Crystal record: Cr4GaB2C (P63/mmc)

The starting structure is that of Ta4AlC3 (P63/mmc), with Ta replaced by Cr, the C on one of its sites replaced by B, and Al replaced by Ga.

VASP relaxed the atoms and the lattice in PBE, with PBE PAW potentials (B, C, Cr_pv, Ga_d), a 520 eV cutoff, Gaussian smearing of 0.1 eV and 11×11×1 k-points along the computed cell's own vectors. The spins are collinear and spin–orbit coupling is left out, so no moment has an orbital part. An atom's moment is the part within a sphere round it, so the atoms' moments needn't add up to the cell's.

Computing times, on virtual CPUs of a shared server
Method | k-points | Work | Runs | Total CPU time
PBE (VASP) | 11×11×1 | 1 cell of 16 atoms, relaxed | 5 | 55 min
A total includes any relaxation, mostly from another method's geometry, and further runs for band edges, spin states, other properties or references, whose cells and meshes can differ.

The PBE formation energy is against the pure elements, each relaxed by the same method, and has no fitted corrections. In a test on known compounds, such values lay typically 0.05 eV per atom from measured enthalpies, and over 0.18 in one case of ten. It doesn't show whether the crystal is stable against other compounds.

The crystal is hexagonal (P63/mmc). Its 16-atom cell in fractional coordinates:
a, b, c = 2.901, 2.901, 22.181 Å; α, β, γ = 90°, 90°, 120°
B 0.6667 0.3333 0.3909
B 0.3333 0.6667 0.8909
B 0.3333 0.6667 0.6091
B 0.6667 0.3333 0.1091
C 0 0 0
C 0 0 0.5
Cr 0 0 0.3427
Cr 0 0 0.8427
Cr 0 0 0.6573
Cr 0 0 0.1573
Cr 0.3333 0.6667 0.4473
Cr 0.6667 0.3333 0.9473
Cr 0.6667 0.3333 0.5527
Cr 0.3333 0.6667 0.0527
Ga 0.6667 0.3333 0.75
Ga 0.3333 0.6667 0.25

Spin moments in μB, in the same order of atoms:
PBE: 0.00 0.00 0.00 0.00 0.00 0.00 0.00 0.00 0.00 0.00 0.00 0.00 0.00 0.00 0.00 0.00

Property | Method and value
Net spin moment of the 16-atom cell | PBE gives 0.00 μB
Formation energy | PBE gives −0.038 eV/atom
Volume | PBE gives 10.10 Å³ per atom

In PBE the state given has no atom with a moment of 0.1 μB or more, and no gap or one of under 0.1 eV. Its spins started with sizes of 3 μB on Cr. The crystal was first relaxed from a start with parallel spins, and two other patterns of signs were then tried at that geometry. Both ended with much the same moments as the first. An order that wasn't tried may lie lower. The relaxation kept the symmetry of the atoms and their starting spins. Any distortions of under 0.02 Å were then averaged out.